IrSn3Pb (Aem2)

IrSn3Pb was derived from IrSn4 (P4/nbm) by replacing 25% of the Sn by Pb in an ordered pattern.

How was it computed?
We optimised the atoms and lattice with plane-wave r2SCAN in VASP, keeping the symmetry. For comparison we relaxed it with PBEsol (GPAW) and the machine-learned potential PET-MAD-S 1.6.

Computing times, on virtual CPUs of a shared Intel Xeon server
Method | k-points | One run
r2SCAN (VASP) | 5×5×6 | not given
PBEsol (GPAW) | 5×5×6 | 2.1 min on 6 CPUs
PET-MAD-S 1.6 | n/a | under 1 s on 1 CPU
One run is the wall time to compute the 10-atom cell from scratch, at fixed geometry with those k-points, plus any analysis of its bands, orbitals and charges, which differs between methods.

Optical values are for the mean permittivity over polarisations, from direct transitions, broadened by 0.1 eV or more, and lack excitons, local fields and phonons. They have a k-mesh of their own (8×8×8), which can leave them a few per cent off. Free electrons have Gaussian fillings of 0.2 eV here, and an assumed damping of 0.1 eV. In tests on known metals, the reflectance of orange or red light was typically 5 points off, but up to 30 in coloured ones such as copper and gold.

Where are the atoms?
The crystal is orthorhombic (Aem2). Its primitive cell in JSON:
{"lattice_angstrom": [[6.4625, -0.0544, 0.0], [-0.0544, 6.4625, 0.0], [0.0, 0.0, 5.7974]], "species": ["Sn", "Sn", "Sn", "Sn", "Sn", "Sn", "Pb", "Pb", "Ir", "Ir"], "fractional": [[0.8184, 0.6765, 0.2514], [0.6765, 0.8184, 0.7486], [0.1821, 0.6821, 0.7639], [0.1765, 0.3184, 0.2514], [0.3184, 0.1765, 0.7486], [0.6821, 0.1821, 0.2361], [0.3267, 0.8267, 0.2775], [0.8267, 0.3267, 0.7225], [0.9963, 0.9963, 0.0], [0.4963, 0.4963, 0.0]]}

What does the calculation predict?
Formation energy (eV/atom): r2SCAN gives −0.094, PBEsol gives −0.155, PET-MAD-S 1.6 gives −0.076
Volume per atom (Å³): r2SCAN gives 24.21, PBEsol gives 23.43, PET-MAD-S 1.6 gives 24.21
Reflectance at 589 nm (%): r2SCAN gives 61.5, PBEsol gives 61.4
Refractive index at 589 nm: r2SCAN gives 3.20, PBEsol gives 3.37

It has no band gap in r2SCAN, and the states at the Fermi level are mainly Sn p and Ir d.

What is known of its stability?
At 0 K, PET-MAD-S 1.6 finds no imaginary vibration in a supercell of 80 atoms. Its r2SCAN energy of mixing from IrSn4 and IrPb4 in the P4/nbm structure is +15 meV/atom.